Relaxed structures: ScRuGe

In ScRuGe, every Ru atom was replaced by Fe, Zn or Ag. Each began in the structure of ScRuGe, and the atoms and the lattice relaxed within its symmetry.

ScRuGe (P-62m), relaxed in PBEsol (GPAW):
{"group": "P-62m", "cell": {"a": 6.906, "c": 3.444}, "sites": [["Ge", "1a", 0, 0, 0], ["Ge", "2d", "1/3", "2/3", 0.5], ["Ru", "3g", 0, 0.2534, 0.5], ["Sc", "3f", 0, 0.5988, 0]]}

ScRuGe (P-62m), relaxed in rSCAN (GPAW):
{"group": "P-62m", "cell": {"a": 6.953, "c": 3.457}, "sites": [["Ge", "1a", 0, 0, 0], ["Ge", "2d", "1/3", "2/3", 0.5], ["Ru", "3g", 0, 0.2524, 0.5], ["Sc", "3f", 0, 0.5993, 0]]}

ScRuGe (P-62m), relaxed in vdW-DF-C09 (SIESTA):
{"group": "P-62m", "cell": {"a": 6.936, "c": 3.453}, "sites": [["Ge", "1a", 0, 0, 0], ["Ge", "2d", "1/3", "2/3", 0.5], ["Ru", "3g", 0, 0.2541, 0.5], ["Sc", "3f", 0, 0.5994, 0]]}

ScFeGe (P-62m), relaxed in LDA (VASP):
{"group": "P-62m", "cell": {"a": 6.571, "c": 3.446}, "sites": [["Fe", "3g", 0, 0.2464, 0.5], ["Ge", "1a", 0, 0, 0], ["Ge", "2d", "1/3", "2/3", 0.5], ["Sc", "3f", 0, 0.5956, 0]]}

ScFeGe (P-62m), relaxed in PBEsol (GPAW):
{"group": "P-62m", "cell": {"a": 6.601, "c": 3.536}, "sites": [["Fe", "3g", 0, 0.2449, 0.5], ["Ge", "1a", 0, 0, 0], ["Ge", "2d", "1/3", "2/3", 0.5], ["Sc", "3f", 0, 0.5934, 0]]}

ScFeGe (P-62m), relaxed in vdW-DF-C09 (SIESTA):
{"group": "P-62m", "cell": {"a": 6.651, "c": 3.488}, "sites": [["Fe", "3g", 0, 0.2469, 0.5], ["Ge", "1a", 0, 0, 0], ["Ge", "2d", "1/3", "2/3", 0.5], ["Sc", "3f", 0, 0.596, 0]]}

ScZnGe (P-62m), relaxed in PBEsol (GPAW):
{"group": "P-62m", "cell": {"a": 6.735, "c": 3.899}, "sites": [["Ge", "1a", 0, 0, 0], ["Ge", "2d", "1/3", "2/3", 0.5], ["Sc", "3f", 0, 0.5976, 0], ["Zn", "3g", 0, 0.2532, 0.5]]}

ScZnGe (P-62m), relaxed in rSCAN (GPAW):
{"group": "P-62m", "cell": {"a": 6.776, "c": 3.926}, "sites": [["Ge", "1a", 0, 0, 0], ["Ge", "2d", "1/3", "2/3", 0.5], ["Sc", "3f", 0, 0.599, 0], ["Zn", "3g", 0, 0.2525, 0.5]]}

ScZnGe (P-62m), relaxed in vdW-DF-C09 (SIESTA):
{"group": "P-62m", "cell": {"a": 6.74, "c": 3.906}, "sites": [["Ge", "1a", 0, 0, 0], ["Ge", "2d", "1/3", "2/3", 0.5], ["Sc", "3f", 0, 0.5966, 0], ["Zn", "3g", 0, 0.2489, 0.5]]}

ScAgGe (P-62m), relaxed in LDA (VASP):
{"group": "P-62m", "cell": {"a": 6.741, "c": 3.958}, "sites": [["Ag", "3g", 0, 0.2532, 0.5], ["Ge", "1a", 0, 0, 0], ["Ge", "2d", "1/3", "2/3", 0.5], ["Sc", "3f", 0, 0.5815, 0]]}

ScAgGe (P-62m), relaxed in vdW-DF-C09 (SIESTA):
{"group": "P-62m", "cell": {"a": 6.858, "c": 4.007}, "sites": [["Ag", "3g", 0, 0.2532, 0.5], ["Ge", "1a", 0, 0, 0], ["Ge", "2d", "1/3", "2/3", 0.5], ["Sc", "3f", 0, 0.5819, 0]]}

ScFeGe (P-62m), held on the lattice of ScRuGe, relaxed in LDA (VASP):
{"group": "P-62m", "cell": {"a": 6.857, "c": 3.41}, "sites": [["Fe", "3g", 0, 0.2469, 0.5], ["Ge", "1a", 0, 0, 0], ["Ge", "2d", "1/3", "2/3", 0.5], ["Sc", "3f", 0, 0.6031, 0]]}

ScFeGe (P-62m), held on the lattice of ScRuGe, relaxed in PBEsol (GPAW):
{"group": "P-62m", "cell": {"a": 6.906, "c": 3.444}, "sites": [["Fe", "3g", 0, 0.248, 0.5], ["Ge", "1a", 0, 0, 0], ["Ge", "2d", "1/3", "2/3", 0.5], ["Sc", "3f", 0, 0.6023, 0]]}

ScFeGe (P-62m), held on the lattice of ScRuGe, relaxed in vdW-DF-C09 (SIESTA):
{"group": "P-62m", "cell": {"a": 6.937, "c": 3.452}, "sites": [["Fe", "3g", 0, 0.2477, 0.5], ["Ge", "1a", 0, 0, 0], ["Ge", "2d", "1/3", "2/3", 0.5], ["Sc", "3f", 0, 0.6034, 0]]}
